Relaxed structures: TiAu4

In TiAu4, every Ti atom was replaced by Zr or Hf. Each began in the structure of TiAu4, and the atoms and the lattice relaxed within its symmetry.

TiAu4 (I4/m), relaxed in r2SCAN:
{"group": "I4/m", "cell": {"a": 6.525, "c": 3.981}, "sites": [["Au", "8h", 0.1055, 0.7067, 0.5], ["Ti", "2a", 0, 0, 0]]}

ZrAu4 (I4/m), relaxed in PBEsol:
{"group": "I4/m", "cell": {"a": 6.565, "c": 4.071}, "sites": [["Au", "8h", 0.1047, 0.7031, 0.5], ["Zr", "2a", 0, 0, 0]]}

ZrAu4 (I4/m), relaxed in HSE06:
{"group": "I4/m", "cell": {"a": 6.625, "c": 4.091}, "sites": [["Au", "8h", 0.105, 0.704, 0.5], ["Zr", "2a", 0, 0, 0]]}

HfAu4 (I4/m), relaxed in PBEsol:
{"group": "I4/m", "cell": {"a": 6.574, "c": 4.023}, "sites": [["Au", "8h", 0.1054, 0.7041, 0.5], ["Hf", "2a", 0, 0, 0]]}

HfAu4 (I4/m), relaxed in HSE06:
{"group": "I4/m", "cell": {"a": 6.626, "c": 4.059}, "sites": [["Au", "8h", 0.1053, 0.705, 0.5], ["Hf", "2a", 0, 0, 0]]}

HfAu4 (I4/m), held on the lattice of TiAu4, relaxed in r2SCAN:
{"group": "I4/m", "cell": {"a": 6.526, "c": 3.981}, "sites": [["Au", "8h", 0.1051, 0.7037, 0.5], ["Hf", "2a", 0, 0, 0]]}

HfAu4 (I4/m), held on the lattice of TiAu4, relaxed in PBEsol:
{"group": "I4/m", "cell": {"a": 6.465, "c": 3.954}, "sites": [["Au", "8h", 0.105, 0.703, 0.5], ["Hf", "2a", 0, 0, 0]]}

HfAu4 (I4/m), held on the lattice of TiAu4, relaxed in HSE06:
{"group": "I4/m", "cell": {"a": 6.545, "c": 3.942}, "sites": [["Au", "8h", 0.1051, 0.7034, 0.5], ["Hf", "2a", 0, 0, 0]]}
